Relaxed structures: Ag4Tl4S6TeSe

A uniaxial stress strained Ag4Tl4S6TeSe along [001]. Positive strain is tensile. Indices refer to the conventional cell of the ordered crystal (P1). The atoms and the rest of the lattice relaxed, so that the only stress is the imposed one.

Ag4Tl4S6TeSe (P1), relaxed in PBEsol (VASP):
16
Lattice="0.029 6.9872 1.983 -0.0875 4.2085 -5.9609 -8.4203 0.0001 0.0001" pbc="T T T"
Tl -7.443 3.132 -4.408
Tl -5.327 6.636 -3.479
Ag -0.967 6.737 -3.492
Se -3.093 5.225 -3.066
S -7.447 5.255 -2.947
Ag -3.201 10.049 -2.564
S -1.139 8.745 -2.021
S -5.249 8.754 -1.993
Ag -5.05 1.234 -1.565
Tl -1.151 1.079 -1.511
Ag -7.392 4.267 -0.652
Tl -3.149 4.58 -0.472
S -5.251 3.145 -0.015
S -1.063 3.133 0.038
Te -7.183 6.58 0.811
S -3.186 6.656 1.041

Ag4Tl4S6TeSe (P1), +1.2% uniaxial strain along [001], relaxed in PBEsol (VASP):
16
Lattice="0.0277 6.9352 2.0045 -0.089 4.1539 -5.9433 -8.5213 0.002 0.0008" pbc="T T T"
Tl -7.534 3.088 -4.392
Tl -5.393 6.566 -3.455
Ag -0.974 6.661 -3.467
Se -3.134 5.185 -3.05
S -7.533 5.209 -2.929
Ag -3.244 9.949 -2.516
S -5.318 8.682 -1.966
S -1.153 8.674 -1.995
Ag -5.102 1.208 -1.558
Tl -1.165 1.057 -1.507
Ag -7.485 4.225 -0.626
Tl -3.19 4.532 -0.457
S -5.317 3.126 -0.011
S -1.079 3.112 0.043
Te -7.273 6.543 0.831
S -3.219 6.606 1.062

Ag4Tl4S6TeSe (P1), +1.2% uniaxial strain along [001], relaxed in r2SCAN (VASP):
16
Lattice="0.0311 6.9739 2.0467 -0.1017 4.1599 -6.0088 -8.6347 0.0029 -0.0151" pbc="T T T"
Tl -7.64 3.095 -4.464
Tl -5.466 6.584 -3.489
Ag -0.983 6.692 -3.498
Se -3.205 5.212 -3.054
S -7.609 5.215 -2.989
Ag -3.298 9.988 -2.531
S -5.425 8.709 -2.002
S -1.149 8.728 -1.977
Ag -5.17 1.228 -1.588
Ag -7.591 4.231 -0.631
Tl -3.237 4.554 -0.459
S -1.131 3.116 0.026
S -5.363 3.152 0.021
Tl -1.151 8.029 0.518
Te -7.389 6.587 0.858
S -3.241 6.635 1.059

Ag4Tl4S6TeSe (P1), +2.4% uniaxial strain along [001], relaxed in PBEsol (VASP):
16
Lattice="0.0262 6.8815 2.0282 -0.0907 4.0966 -5.9265 -8.6224 0.0042 0.0013" pbc="T T T"
Tl -7.625 3.041 -4.377
Tl -5.46 6.493 -3.433
Ag -0.98 6.585 -3.443
Se -3.176 5.145 -3.033
S -7.618 5.161 -2.911
Ag -3.289 9.847 -2.465
S -1.169 8.598 -1.967
S -5.389 8.606 -1.937
Ag -5.151 1.182 -1.551
Ag -7.579 4.185 -0.599
Tl -3.231 4.482 -0.443
S -5.383 3.106 -0.006
S -1.096 3.089 0.048
Tl -1.153 7.915 0.525
Te -7.363 6.505 0.854
S -3.252 6.551 1.085

Ag4Tl4S6TeSe (P1), +2.4% uniaxial strain along [001], relaxed in r2SCAN (VASP):
16
Lattice="0.0294 6.9189 2.0709 -0.1031 4.1014 -5.9919 -8.7371 0.0051 -0.0143" pbc="T T T"
Tl -7.733 3.047 -4.448
Tl -5.533 6.509 -3.466
Ag -0.986 6.613 -3.476
S -7.695 5.164 -2.968
Se -3.247 5.171 -3.037
Ag -3.341 9.884 -2.478
S -5.497 8.631 -1.975
S -1.163 8.649 -1.948
Ag -5.218 1.202 -1.585
Ag -7.688 4.192 -0.599
Tl -3.28 4.503 -0.444
S -5.43 3.131 0.026
S -1.15 3.092 0.03
Tl -1.168 7.949 0.546
Te -7.481 6.55 0.883
S -3.275 6.579 1.083

Ag4Tl4S6TeSe (P1), +3.6% uniaxial strain along [001], relaxed in PBEsol (VASP):
16
Lattice="0.0245 6.8257 2.0531 -0.093 4.0372 -5.9102 -8.7234 0.0068 0.0014" pbc="T T T"
Tl -7.717 2.992 -4.363
Tl -5.526 6.417 -3.41
Ag -0.985 6.507 -3.421
Se -3.217 5.102 -3.015
S -7.704 5.109 -2.893
Ag -3.333 9.744 -2.414
S -5.46 8.526 -1.909
S -1.185 8.518 -1.939
Ag -5.2 1.158 -1.547
Ag -7.674 4.145 -0.572
Tl -3.273 4.431 -0.428
S -5.451 3.085 0
S -1.113 3.064 0.053
Tl -1.171 7.835 0.554
Te -7.454 6.466 0.877
S -3.287 6.494 1.109

Ag4Tl4S6TeSe (P1), +3.6% uniaxial strain along [001], relaxed in r2SCAN (VASP):
16
Lattice="0.0275 6.8619 2.0968 -0.1042 4.0404 -5.9753 -8.8395 0.0076 -0.0128" pbc="T T T"
Tl -7.825 2.997 -4.432
Ag -0.99 6.534 -3.453
Tl -5.6 6.431 -3.441
Se -3.29 5.127 -3.017
S -7.781 5.111 -2.948
Ag -3.386 9.779 -2.425
S -5.568 8.55 -1.945
S -1.178 8.568 -1.919
Ag -5.265 1.177 -1.581
Ag -7.785 4.152 -0.57
Tl -3.323 4.45 -0.427
S -5.497 3.109 0.033
S -1.169 3.066 0.036
Tl -1.185 7.866 0.575
Te -7.573 6.51 0.909
S -3.308 6.52 1.108

Ag4Tl4S6TeSe (P1), +3.6% uniaxial strain along [001], other dimensions held, relaxed in PBEsol (VASP):
16
Lattice="0.0301 6.9871 1.983 -0.0906 4.2085 -5.9609 -8.7234 0.0001 0.0001" pbc="T T T"
Tl -7.707 3.113 -4.391
Tl -5.525 6.626 -3.483
Ag -0.994 6.704 -3.499
Se -3.223 5.259 -3.074
S -7.702 5.275 -2.949
Ag -3.312 10.027 -2.534
S -5.441 8.772 -2.001
S -1.168 8.76 -2.034
Ag -5.223 1.186 -1.559
Ag -7.658 4.271 -0.617
Tl -3.268 4.553 -0.473
S -5.441 3.158 -0.035
S -1.102 3.155 0.016
Tl -1.173 8.048 0.47
Te -7.462 6.622 0.818
S -3.287 6.664 1.036

Ag4Tl4S6TeSe (P1), +3.6% uniaxial strain along [001], other dimensions held, relaxed in r2SCAN (VASP):
16
Lattice="0.0344 7.0265 2.0242 -0.104 4.2158 -6.0267 -8.8395 0.0003 -0.0176" pbc="T T T"
Tl -7.815 3.119 -4.464
Tl -5.6 6.645 -3.519
Ag -1.001 6.736 -3.534
Se -3.298 5.287 -3.077
S -7.777 5.281 -3.014
Ag -3.366 10.067 -2.548
S -5.552 8.799 -2.042
S -1.158 8.816 -2.015
Ag -5.291 1.204 -1.591
Ag -7.769 4.28 -0.623
Tl -3.318 4.576 -0.475
S -5.485 3.186 -0.004
S -1.159 3.159 -0.005
Tl -1.186 8.085 0.488
Te -7.582 6.667 0.845
S -3.305 6.693 1.03
